NaIrTe2 (R3m)

NaIrTe2 was derived from NaIrS2 (R3m) by replacing S by Te.

Structure relaxed by r2SCAN in the program VASP. Also run on that structure: G0W0@r2SCAN (VASP).

Computing times, on virtual CPUs of a shared Intel Xeon server
Method | k-points | One run
r2SCAN (VASP) | 9×9×9 | 2.5 min on 1 CPU
HLE17 (VASP) | 9×9×9 | 2.5 min on 1 CPU
mBJ (VASP) | 9×9×9 | 7 min on 1 CPU
PBEsol0 (VASP) | 5×5×5 | 5.9 min on 4 CPUs
HSE06 (VASP) | 5×5×5 | 5.5 min on 4 CPUs
G0W0@r2SCAN (VASP) | 4×4×4 | 7.9 min on 16 CPUs
One run is the wall time to compute the 4-atom cell from scratch, at fixed geometry with those k-points, plus any analysis of its bands, orbitals and charges, which differs between methods.

The G0W0@r2SCAN k-mesh misses a band edge, which was reached by a step of 0.31 eV along the r2SCAN bands. Spin-orbit coupling is left out of the gap, though the crystal holds Ir and Te. A mobility here is the drift mobility that phonons alone allow, with no impurities, defects or alloy disorder; a Hall mobility can be 0.6 to 2 times that. It is from the Boltzmann equation at the r2SCAN geometry, with bands fitted to a separate HSE06 run and spin–orbit coupling added. The phonons and couplings are PBEsol's, as the program for them takes no meta-GGA. The phonons are adjusted to match the speeds of sound and zone-centre vibrations of r2SCAN (VASP), and PBEsol's permittivity is lowered by a rule tuned to measured ones. In tests with r2SCAN the mobility was 0.7 to 1.2 times the highest measured one for the purest crystals (Si, Ge, GaAs and InP). Across 33 crystals this ratio was typically 1.3, as it was with PBEsol, and between 0.8 and 5 in four cases out of five. A change of under about 10% can be numerical. For electrons, two kinds of valley lie so close in energy that HSE06's usual error could change the mobility greatly.

data_NaIrTe2
_symmetry_space_group_name_H-M 'R3m'
_symmetry_Int_Tables_number 160
_cell_length_a 4.054
_cell_length_b 4.054
_cell_length_c 21.802
_cell_angle_alpha 90
_cell_angle_beta 90
_cell_angle_gamma 120
loop_
_atom_site_label
_atom_site_fract_x
_atom_site_fract_y
_atom_site_fract_z
Na1 0 0 0.0033
Te1 0 0 0.5613
Te2 0 0 0.7732
Ir1 0 0 0.1668

Method | Band gap (eV) | Formation energy (eV/atom) | Volume per atom (Å³) | Electron mobility at 300 K (mean over directions), in cm²/(V s)
r2SCAN | 0.73 | −0.573 | 25.86 | 375
G0W0@r2SCAN | 1.16 | n/a | n/a | n/a

In r2SCAN the gap is indirect; the valence edge is mainly Te p; the conduction edge is mainly Ir d. In VASP, PBEsol gives a formation energy of −0.436 eV/atom (while in Quantum ESPRESSO it gives −0.383 eV/atom). The hybrid PBEsol0 in the program VASP disagrees on the band gap, giving 1.61 eV. LDA in the program VASP disagrees on the band gap, giving 0.30 eV.

At 0 K, r2SCAN finds no imaginary vibration at the zone centre.